Relaxed structures: NbW3Te8

In NbW3Te8, a fraction x of the W atoms was replaced by Mo. Every composition used one cell of 12 atoms with 3 of these sites, and the atoms and the lattice relaxed.

NbMo3Te8 (Pm), relaxed in PBE+D3(BJ):
{"group": "Pm", "cell": {"a": 6.404, "b": 3.489, "c": 13.133, "beta": 94.28}, "sites": [["Mo", "1a", 0.4276, 0, 0.5014], ["Mo", "1a", 0.9351, 0, 0.0156], ["Mo", "1b", 0.5715, 0.5, 0.9987], ["Nb", "1b", 0.0665, 0.5, 0.5144], ["Te", "1a", 0.1926, 0, 0.6681], ["Te", "1a", 0.3419, 0, 0.1134], ["Te", "1a", 0.6569, 0, 0.8502], ["Te", "1a", 0.7945, 0, 0.3973], ["Te", "1b", 0.1645, 0.5, 0.9014], ["Te", "1b", 0.3103, 0.5, 0.35], ["Te", "1b", 0.6892, 0.5, 0.616], ["Te", "1b", 0.8494, 0.5, 0.1641]]}
